Relaxed structures: MnNi2

The outermost plane of Ni on both faces of a (110) film of MnNi2 was replaced by Li or Fe. The film has 12 atoms in its cell. They relaxed, at the in-plane lattice that an earlier step gave it.

A (110) film of MnNi2, about 8 Å thick, spin-polarized, relaxed in PBE (VASP):
12
Lattice="3.7188 0 0 -1.8594 5.104 0 0 0 18.5969" pbc="T T F"
Mn 1.859 0 6.302
Ni 0 1.749 6.663
Ni 1.859 3.355 6.663
Mn 0 0 8.32
Ni 1.859 1.667 8.384
Ni 0 3.437 8.384
Ni 0 1.667 10.213
Ni 1.859 3.437 10.213
Mn 1.859 0 10.277
Ni 1.859 1.749 11.934
Ni 0 3.355 11.934
Mn 0 0 12.294

A (110) film of MnNi2, about 8 Å thick, with Li for the outermost Ni, spin-polarized, relaxed in PBE (VASP):
12
Lattice="3.7188 0 0 -1.8594 5.104 0 0 0 18.9936" pbc="T T F"
Li 0 1.743 6.607
Li 1.859 3.361 6.607
Mn 1.859 0 6.823
Ni 1.859 1.729 8.548
Ni 0 3.375 8.548
Mn 0 0 8.591
Mn 1.859 0 10.402
Ni 0 1.729 10.445
Ni 1.859 3.375 10.445
Mn 0 0 12.171
Li 1.859 1.743 12.387
Li 0 3.361 12.387

A (110) film of MnNi2, about 8 Å thick, with Fe for the outermost Ni, spin-polarized, relaxed in PBE (VASP):
12
Lattice="3.7188 0 0 -1.8594 5.104 0 0 0 18.9936" pbc="T T F"
Mn 1.859 0 6.549
Fe 0 1.836 6.722
Fe 1.859 3.268 6.722
Mn 0 0 8.509
Ni 1.859 1.705 8.584
Ni 0 3.399 8.584
Ni 0 1.705 10.41
Ni 1.859 3.399 10.41
Mn 1.859 0 10.485
Fe 1.859 1.836 12.272
Fe 0 3.268 12.272
Mn 0 0 12.445
